Computed properties of ZrTiN2I2 (Pmm2)

This crystal was modelled from ZrTiN2Cl2 (Pmm2; itself made from TiNBr by substitution) by replacing Cl by I.

Method
PBE+D3(BJ): plane-wave DFT (VASP), gave the structure
B3LYP: hybrid DFT (VASP), at the PBE+D3(BJ) geometry
PET-OMAD-S+D3(BJ): machine-learned potential, relaxed for itself

Computing times, on virtual CPUs of a shared server
Method | k-points | One run
PBE+D3(BJ) (VASP) | 8×7×3 | 1.9 min on 1 CPU
r2SCAN+rVV10 (VASP) | 8×7×3 | 3.1 min on 2 CPUs
B3LYP (VASP) | 4×4×2 | 3.3 min on 8 CPUs
PET-OMAD-S+D3(BJ) | n/a | under 1 s on 1 CPU
One run is the wall time to compute the 6-atom cell from scratch, at fixed geometry with those k-points, plus any analysis of its bands, orbitals and charges, which differs between methods.

Spin-orbit coupling is left out of the properties listed below, though the crystal holds I. The formation energy's elemental references include the I2 molecule.

Properties
Property | PBE+D3(BJ) | B3LYP | PET-OMAD-S+D3(BJ)
Band gap (eV) | 0.42 | 1.69 | n/a
Formation energy (eV/atom) | −1.452 | n/a | −1.546
Volume per atom (Å³) | 22.18 | n/a | 20.70
Bulk modulus (GPa) | n/a | n/a | 57

In PBE+D3(BJ) the gap is direct; the valence edge is mainly I p; the conduction edge is mainly Ti d and Zr d. Local-orbital LDA in the program SIESTA disagrees on the formation energy, giving −1.946 eV/atom.

Stability
At 0 K, PBE+D3(BJ) finds no imaginary vibration at the zone centre.

Structure
The crystal is orthorhombic (Pmm2). Its primitive cell in JSON:
{"lattice_angstrom": [[3.6261, 0.0, 0.0], [0.0, 4.0155, 0.0], [0.0, 0.0, 9.138]], "species": ["N", "N", "I", "I", "Ti", "Zr"], "fractional": [[0.0, 0.0, 0.9604], [0.5, 0.5, 0.0198], [0.5, 0.5, 0.6779], [0.0, 0.0, 0.3402], [0.0, 0.5, 0.9149], [0.5, 0.0, 0.0868]]}

Zr has 2 I at 2.94 and 4 N at 2.10 to 2.15 Å; Ti has 2 I at 2.82 and 4 N at 2.05 Å.